Relaxed structures: SrBi2O6

Films of SrBi2O6 with (11-20) faces were cut to different thicknesses. Each has the bulk's composition, and bare surfaces. The in-plane lattice was held at the bulk's, and all atoms relaxed.

The (11-20) surface of SrBi2O6 (P-31m), 5.6 Å film, relaxed in r2SCAN:
18
Lattice="5.3661 0 0 0 9.6501 0 0 0 17.8457" pbc="T T F"
O 4.004 3.077 6.554
O 4.004 6.573 6.554
O 4.499 0 7.474
Bi 3.178 1.651 7.59
Bi 3.178 7.999 7.59
O 1.855 0 7.752
Sr 5.163 4.825 7.914
O 1.519 2.845 8.311
O 1.519 6.805 8.311
O 3.847 1.98 9.534
O 3.847 7.67 9.534
Sr 0.203 0 9.932
O 3.511 4.825 10.093
Bi 2.188 3.174 10.255
Bi 2.188 6.476 10.255
O 0.867 4.825 10.372
O 1.362 1.748 11.292
O 1.362 7.902 11.292

The (11-20) surface of SrBi2O6 (P-31m), 5.6 Å film, relaxed in PBEsol:
18
Lattice="5.3411 0 0 0 9.6504 0 0 0 17.8457" pbc="T T F"
O 4.013 3.081 6.559
O 4.013 6.569 6.559
O 4.513 0 7.496
Bi 3.179 1.653 7.597
Bi 3.179 7.997 7.597
O 1.841 0 7.718
Sr 5.134 4.825 7.908
O 1.507 2.852 8.292
O 1.507 6.799 8.292
O 3.834 1.974 9.554
O 3.834 7.677 9.554
Sr 0.208 0 9.938
O 3.5 4.825 10.128
Bi 2.162 3.172 10.249
Bi 2.162 6.478 10.249
O 0.829 4.825 10.35
O 1.328 1.744 11.287
O 1.328 7.906 11.287

The (11-20) surface of SrBi2O6 (P-31m), 8.4 Å film, relaxed in r2SCAN:
27
Lattice="5.3661 0 0 0 9.6501 0 0 0 20.6316" pbc="T T F"
O 3.912 3.091 6.538
O 3.912 6.559 6.538
O 4.208 0 6.908
Bi 3.05 1.633 7.518
Bi 3.05 8.017 7.518
Sr 5.314 4.825 7.657
O 1.727 0 7.946
O 1.634 2.968 8.496
O 1.634 6.683 8.496
O 3.939 1.779 9.393
O 3.939 7.871 9.393
O 3.901 4.825 9.711
Sr 0 0 10.316
Bi 2.683 3.196 10.316
Bi 2.683 6.454 10.316
O 1.465 4.825 10.921
O 1.427 1.779 11.239
O 1.427 7.871 11.239
O 3.732 2.968 12.136
O 3.732 6.683 12.136
O 3.639 0 12.686
Sr 0.052 4.825 12.975
Bi 2.316 1.633 13.113
Bi 2.316 8.017 13.113
O 1.158 0 13.724
O 1.454 3.091 14.094
O 1.454 6.559 14.094

The (11-20) surface of SrBi2O6 (P-31m), 8.4 Å film, relaxed in PBEsol:
27
Lattice="5.3411 0 0 0 9.6504 0 0 0 20.6316" pbc="T T F"
O 3.915 3.097 6.541
O 3.915 6.553 6.541
O 4.203 0 6.882
Bi 3.045 1.634 7.517
Bi 3.045 8.017 7.517
Sr 5.273 4.825 7.66
O 1.706 0 7.93
O 1.619 2.97 8.488
O 1.619 6.681 8.488
O 3.937 1.77 9.4
O 3.937 7.88 9.4
O 3.9 4.825 9.716
Sr 0 0 10.316
Bi 2.671 3.194 10.316
Bi 2.671 6.456 10.316
O 1.441 4.825 10.916
O 1.404 1.77 11.232
O 1.404 7.88 11.232
O 3.722 2.97 12.143
O 3.722 6.681 12.143
O 3.635 0 12.702
Sr 0.068 4.825 12.971
Bi 2.296 1.634 13.114
Bi 2.296 8.017 13.114
O 1.139 0 13.75
O 1.426 3.097 14.091
O 1.426 6.553 14.091

The (11-20) surface of SrBi2O6 (P-31m), 11.1 Å film, relaxed in r2SCAN:
36
Lattice="5.3661 0 0 0 9.6501 0 0 0 23.4174" pbc="T T F"
O 3.848 3.1 6.534
O 3.848 6.55 6.534
O 4.222 0 6.969
Bi 3.043 1.632 7.546
Bi 3.043 8.018 7.546
Sr 5.272 4.825 7.638
O 1.719 0 7.943
O 1.553 2.902 8.518
O 1.553 6.748 8.518
O 3.925 1.803 9.414
O 3.925 7.847 9.414
O 3.77 4.825 9.59
Sr 0.115 0 10.223
Bi 2.617 3.21 10.315
Bi 2.617 6.44 10.315
O 1.406 4.825 10.972
O 1.565 1.718 11.348
O 1.565 7.932 11.348
O 3.801 3.107 12.07
O 3.801 6.543 12.07
O 3.96 0 12.445
Bi 2.749 1.615 13.103
Bi 2.749 8.035 13.103
Sr 5.252 4.825 13.194
O 1.596 0 13.827
O 1.441 3.022 14.003
O 1.441 6.628 14.003
O 3.813 1.923 14.899
O 3.813 7.727 14.899
O 3.647 4.825 15.474
Sr 0.094 0 15.779
Bi 2.323 3.193 15.872
Bi 2.323 6.457 15.872
O 1.144 4.825 16.449
O 1.518 1.725 16.883
O 1.518 7.925 16.883

The (11-20) surface of SrBi2O6 (P-31m), 11.1 Å film, relaxed in PBEsol:
36
Lattice="5.3411 0 0 0 9.6504 0 0 0 23.4174" pbc="T T F"
O 3.841 3.106 6.538
O 3.841 6.544 6.538
O 4.189 0 6.91
Bi 3.027 1.631 7.543
Bi 3.027 8.019 7.543
Sr 5.224 4.825 7.63
O 1.689 0 7.946
O 1.534 2.907 8.511
O 1.534 6.743 8.511
O 3.919 1.787 9.418
O 3.919 7.863 9.418
O 3.775 4.825 9.593
Sr 0.108 0 10.252
Bi 2.607 3.208 10.311
Bi 2.607 6.443 10.311
O 1.391 4.825 10.973
O 1.539 1.72 11.35
O 1.539 7.93 11.35
O 3.802 3.105 12.067
O 3.802 6.546 12.067
O 3.95 0 12.444
Bi 2.734 1.618 13.107
Bi 2.734 8.033 13.107
Sr 5.233 4.825 13.166
O 1.566 0 13.825
O 1.422 3.038 14
O 1.422 6.612 14
O 3.807 1.918 14.907
O 3.807 7.733 14.907
O 3.653 4.825 15.471
Sr 0.117 0 15.787
Bi 2.314 3.194 15.874
Bi 2.314 6.456 15.874
O 1.153 4.825 16.508
O 1.5 1.719 16.879
O 1.5 7.931 16.879
